Relaxed structures: InGaP2

In InGaP2, one Ga atom in 9 (site 1 of 3) was replaced by Fe, Zn or Ru. All runs used one cell of 36 atoms, in which the atoms and the lattice relaxed.

InGaP2 (P3m1), relaxed in PBE (VASP):
{"group": "P3m1", "cell": {"a": 4.051, "c": 19.926}, "sites": [["Ga", "1a", 0, 0, 0.5094], ["Ga", "1b", "1/3", "2/3", 0.8233], ["Ga", "1c", "2/3", "1/3", 0.6663], ["In", "1a", 0, 0, 0.9897], ["In", "1b", "1/3", "2/3", 0.3426], ["In", "1c", "2/3", "1/3", 0.1662], ["P", "1a", 0, 0, 0.3901], ["P", "1a", 0, 0, 0.8605], ["P", "1b", "1/3", "2/3", 0.2141], ["P", "1b", "1/3", "2/3", 0.7035], ["P", "1c", "2/3", "1/3", 0.0377], ["P", "1c", "2/3", "1/3", 0.5465]]}

Fe substituting for Ga (site 1 of 3) in InGaP2 (P3m1), 1 in 9, spin-polarized, relaxed in PBE (VASP):
{"group": "P31m", "cell": {"a": 7.01, "c": 19.864}, "sites": [["Fe", "1a", 0, 0, 0.8249], ["Ga", "2b", "1/3", "2/3", 0.8244], ["Ga", "3c", 0, 0.3333, 0.5102], ["Ga", "3c", 0, 0.6682, 0.6678], ["In", "1a", 0, 0, 0.3426], ["In", "2b", "1/3", "2/3", 0.3425], ["In", "3c", 0, 0.3328, 0.9879], ["In", "3c", 0, 0.6665, 0.1654], ["P", "1a", 0, 0, 0.2136], ["P", "1a", 0, 0, 0.7074], ["P", "2b", "1/3", "2/3", 0.2137], ["P", "2b", "1/3", "2/3", 0.704], ["P", "3c", 0, 0.3253, 0.8585], ["P", "3c", 0, 0.3335, 0.3904], ["P", "3c", 0, 0.6664, 0.0367], ["P", "3c", 0, 0.6672, 0.5472]]}

Zn substituting for Ga (site 1 of 3) in InGaP2 (P3m1), 1 in 9, spin-polarized, relaxed in PBE (VASP):
{"group": "P31m", "cell": {"a": 7.01, "c": 19.896}, "sites": [["Ga", "2b", "1/3", "2/3", 0.8254], ["Ga", "3c", 0, 0.3331, 0.5104], ["Ga", "3c", 0, 0.6692, 0.6679], ["In", "1a", 0, 0, 0.3427], ["In", "2b", "1/3", "2/3", 0.3426], ["In", "3c", 0, 0.3351, 0.987], ["In", "3c", 0, 0.6669, 0.1652], ["P", "1a", 0, 0, 0.2141], ["P", "1a", 0, 0, 0.7042], ["P", "2b", "1/3", "2/3", 0.2138], ["P", "2b", "1/3", "2/3", 0.7041], ["P", "3c", 0, 0.3334, 0.3903], ["P", "3c", 0, 0.3343, 0.8592], ["P", "3c", 0, 0.6663, 0.5469], ["P", "3c", 0, 0.6681, 0.0371], ["Zn", "1a", 0, 0, 0.8248]]}

Ru substituting for Ga (site 1 of 3) in InGaP2 (P3m1), 1 in 9, spin-polarized, relaxed in PBE (VASP):
{"group": "P31m", "cell": {"a": 7.02, "c": 19.827}, "sites": [["Ga", "2b", "1/3", "2/3", 0.8244], ["Ga", "3c", 0, 0.3335, 0.5103], ["Ga", "3c", 0, 0.666, 0.6683], ["In", "1a", 0, 0, 0.3424], ["In", "2b", "1/3", "2/3", 0.3427], ["In", "3c", 0, 0.3308, 0.9879], ["In", "3c", 0, 0.666, 0.1654], ["P", "1a", 0, 0, 0.2131], ["P", "1a", 0, 0, 0.7104], ["P", "2b", "1/3", "2/3", 0.2136], ["P", "2b", "1/3", "2/3", 0.7042], ["P", "3c", 0, 0.3149, 0.8573], ["P", "3c", 0, 0.3334, 0.3904], ["P", "3c", 0, 0.6649, 0.0363], ["P", "3c", 0, 0.668, 0.5475], ["Ru", "1a", 0, 0, 0.8242]]}
